Relaxed structures: W2SiGe3

In W2SiGe3, every W atom was replaced by V, Mo or Ta. Each began in the structure of W2SiGe3, and the atoms and the lattice relaxed within its symmetry.

Ta2SiGe3 (Amm2), held on the lattice of W2SiGe3, relaxed in PBE (GPAW):
{"group": "Amm2", "cell": {"a": 4.688, "b": 4.689, "c": 8.183}, "sites": [["Ge", "2a", 0, 0, 0.6654], ["Ge", "2b", 0.5, 0, 0.1672], ["Ge", "2b", 0.5, 0, 0.8336], ["Si", "2a", 0, 0, 0.336], ["Ta", "2a", 0, 0, 0], ["Ta", "2b", 0.5, 0, 0.4978]]}
